Relaxed structures: InGa3Al4As8

In InGa3Al4As8, a fraction x of the As atoms was replaced by Sb. Every composition used one cell of 16 atoms with 8 of these sites, and the atoms and the lattice relaxed.

InGa3Al4As8 (C2), relaxed in PBEsol (VASP):
{"group": "C2", "cell": {"a": 11.434, "b": 11.454, "c": 8.092, "beta": 134.91}, "sites": [["Al", "2a", 0, 0.9994, 0], ["Al", "2b", 0, 0.4996, 0.5], ["Al", "4c", 0.2496, 0.75, 0.4987], ["As", "4c", 0.0001, 0.6249, 0.75], ["As", "4c", 0.0003, 0.1302, 0.2398], ["As", "4c", 0.2403, 0.3701, 0.2407], ["As", "4c", 0.25, 0.375, 0.7503], ["Ga", "2a", 0, 0.5001, 0], ["Ga", "4c", 0.2499, 0.75, 0.9999], ["In", "2b", 0, 0.0005, 0.5]]}

InGa3Al4SbAs7 (P1), relaxed in PBEsol (VASP):
16
Lattice="5.7918 -5.7879 -0.003 5.7938 5.79 -0.0026 -5.7956 -0.0008 5.782" pbc="T T T"
Al 2.897 -2.894 0.002
Ga 5.794 -0.005 0.005
As 4.396 -1.501 1.388
As 1.393 1.502 1.398
As 7.239 1.451 1.444
Sb 4.339 4.349 1.433
Al 2.834 -5.734 2.949
Ga 0.04 -2.936 2.929
Ga 5.785 -2.889 2.882
In 2.902 0 2.895
As -1.442 1.442 4.335
As 1.45 4.333 4.334
As 1.389 -1.503 4.388
As 4.401 1.512 4.391
Al 0.061 -5.734 5.718
Al 2.838 -2.96 5.72

InGa3Al4SbAs7 (P1), relaxed in r2SCAN (VASP):
16
Lattice="5.7942 -5.7922 -0.0029 5.7969 5.7949 -0.0019 -5.798 -0.0009 5.7886" pbc="T T T"
Al 2.901 -2.895 0.001
Ga 5.795 -0.005 0.004
As 4.396 -1.504 1.387
As 1.394 1.503 1.392
As 7.249 1.452 1.446
Sb 4.343 4.351 1.437
Ga 0.042 -2.941 2.936
Ga 5.789 -2.891 2.884
In 2.902 0.001 2.897
Al 2.836 -5.739 2.951
As -1.451 1.445 4.34
As 1.453 4.342 4.343
As 1.392 -1.506 4.396
As 4.404 1.511 4.401
Al 0.059 -5.737 5.725
Al 2.838 -2.96 5.728

InGa3Al4Sb4As4 (P1), relaxed in PBEsol (VASP):
16
Lattice="5.9573 -5.954 -0.0026 5.9705 5.9672 -0.0019 -5.9662 -0.0062 5.959" pbc="T T T"
Sb 4.502 -1.53 1.442
Sb 1.453 1.536 1.435
Sb 7.464 1.5 1.488
Sb 4.473 4.478 1.485
Ga -0.003 -2.975 3.067
Al -2.979 -0.007 3.103
In 2.976 0.008 3.114
Ga 0.001 2.975 3.063
As 1.416 -1.547 4.532
As -1.476 1.487 4.466
As 4.545 1.563 4.525
As 1.485 4.466 4.455
Al 2.986 -2.98 5.835
Al 5.966 -0.001 5.84
Al 2.975 2.986 5.828
Ga -0.007 0.004 5.878

InGa3Al4Sb4As4 (P1), relaxed in r2SCAN (VASP):
16
Lattice="5.9651 -5.9633 -0.0019 5.9813 5.9795 -0.0018 -5.975 -0.008 5.9742" pbc="T T T"
Sb 4.51 -1.533 1.443
Sb 1.453 1.539 1.438
Sb 7.478 1.504 1.49
Sb 4.482 4.488 1.488
Ga -0.004 -2.982 3.076
Al -2.984 -0.008 3.109
In 2.981 0.008 3.12
Ga 0.002 2.981 3.072
As 1.422 -1.553 4.544
As -1.486 1.489 4.477
As 4.551 1.566 4.54
As 1.493 4.479 4.471
Al 2.983 2.993 5.844
Al 2.987 -2.985 5.854
Ga -0.006 0.002 5.891
Al 5.975 0.003 5.856

InGa3Al4Sb7As (P1), relaxed in PBEsol (VASP):
16
Lattice="6.1379 -6.1335 -0.0034 6.1435 6.1391 0.0029 -6.1409 0.0003 6.1266" pbc="T T T"
Ga 6.138 0.005 0.009
Al 3.079 3.067 0.011
Sb 4.649 -1.582 1.483
Sb 7.67 1.539 1.529
Sb 1.475 1.58 1.487
Sb 4.617 4.605 1.537
In 3.124 0.06 3.123
Ga 6.097 3.026 3.115
Ga 0.006 3.076 3.068
Al 3.066 6.128 3.067
Sb 1.477 -1.577 4.647
Sb -1.525 1.533 4.591
As 4.667 1.6 4.635
Sb 1.529 4.598 4.605
Al 6.072 0.071 6.059
Al 3.137 3.003 6.059

InGa3Al4Sb7As (P1), relaxed in r2SCAN (VASP):
16
Lattice="6.1536 -6.1502 -0.0026 6.1613 6.1579 0.0043 -6.1566 -0.0004 6.1463" pbc="T T T"
Ga 6.155 0.005 0.01
Al 3.085 3.077 0.011
Sb 4.662 -1.587 1.488
Sb 7.695 1.543 1.535
Sb 1.481 1.586 1.49
Sb 4.626 4.62 1.54
In 3.135 0.064 3.135
Ga 6.114 3.036 3.126
Ga 0.006 3.084 3.077
Al 3.076 6.146 3.078
Sb -1.533 1.536 4.608
Sb 1.536 4.612 4.62
Sb 1.483 -1.583 4.663
As 4.681 1.606 4.66
Al 6.091 0.075 6.081
Al 3.149 3.014 6.08

InGa3Al4Sb8 (C2), relaxed in PBEsol (VASP):
{"group": "C2", "cell": {"a": 12.367, "b": 12.388, "c": 8.752, "beta": 134.91}, "sites": [["Al", "2a", 0, 0.9994, 0], ["Al", "2b", 0, 0.4997, 0.5], ["Al", "4c", 0.2496, 0.7499, 0.4989], ["Ga", "2a", 0, 0.5002, 0], ["Ga", "4c", 0.2497, 0.75, 0.9996], ["In", "2b", 0, 0.0003, 0.5], ["Sb", "4c", 0.0008, 0.1295, 0.759], ["Sb", "4c", 0.001, 0.6249, 0.7517], ["Sb", "4c", 0.2416, 0.3713, 0.2411], ["Sb", "4c", 0.2499, 0.3746, 0.751]]}

InGa3Al4Sb8 (C2), relaxed in r2SCAN (VASP):
{"group": "C2", "cell": {"a": 12.413, "b": 12.428, "c": 8.782, "beta": 134.93}, "sites": [["Al", "2a", 0, 0.9996, 0], ["Al", "2b", 0, 0.4997, 0.5], ["Al", "4c", 0.2497, 0.75, 0.4991], ["Ga", "2a", 0, 0.5001, 0], ["Ga", "4c", 0.2498, 0.75, 0.9998], ["In", "2b", 0, 0.0004, 0.5], ["Sb", "4c", 0.0005, 0.1295, 0.7589], ["Sb", "4c", 0.0007, 0.6249, 0.7511], ["Sb", "4c", 0.2417, 0.3711, 0.2413], ["Sb", "4c", 0.2499, 0.3747, 0.7507]]}
